Na3Pb2Cl8 (P-1)

Na3Pb2Cl8 was modelled from K3Pb2Cl8 (P-1) by replacing K by Na.

VASP relaxed the cell in r2SCAN, with PBE PAW potentials (Na_pv, Cl, Pb_d), a 450 eV cutoff, Gaussian smearing of 0.1 eV. A copy was also relaxed with PBEsol (VASP) and the machine-learned potential PET-MAD-S 1.6.

Computing times, on virtual CPUs of a shared Intel Xeon server
Method | k-points | One run
r2SCAN (VASP) | 5×5×5 | 3.8 min on 12 CPUs
PBEsol (VASP) | 5×5×5 | 2.9 min on 6 CPUs
MS1 (VASP) | 5×5×5 | 5 min on 8 CPUs
PET-MAD-S 1.6 | n/a | under 1 s on 1 CPU
One run is the wall time to compute the 13-atom cell from scratch, at fixed geometry with those k-points, plus any analysis of its bands, orbitals and charges, which differs between methods.

The density of states is a broadened average over interpolated bands, and can be 20% or more from the value at the Fermi level itself.

The crystal is triclinic (P-1). Its primitive cell in extended XYZ format, in Å:
13
Lattice="8.2626 -0.0392 0.0483 3.9798 7.0619 0.2286 4.1489 2.471 6.4175" pbc="T T T"
Cl 6.145 3.786 4.969
Cl 10.246 5.707 1.726
Cl 3.938 2.376 1.697
Cl 12.453 7.118 4.997
Cl 8.075 7.176 5.042
Cl 8.316 2.318 1.653
Cl 5.987 5.893 1.666
Cl 10.404 3.601 5.028
Na 0 0 0
Na 4.131 -0.02 0.024
Na 4.064 4.766 3.323
Pb 1.99 3.531 0.114
Pb 6.121 3.511 0.138

Formation energy (eV/atom): r2SCAN gives −1.541, PBEsol gives −1.346, PET-MAD-S 1.6 gives −1.565
Volume per atom (Å³): r2SCAN gives 28.45, PBEsol gives 28.61, PET-MAD-S 1.6 gives 28.82
Bulk modulus (GPa): PET-MAD-S 1.6 gives 11
Density of states within 0.4 eV of E_F (states/eV per atom): r2SCAN gives 0.28, PBEsol gives 0.31

It has no band gap in r2SCAN, and the states at the Fermi level are mainly Cl p and Pb s. The hybrid HSE06 in the program VASP has no result, as it failed a test of convergence.

At 0 K, PET-MAD-S 1.6 finds no imaginary vibration at the zone centre.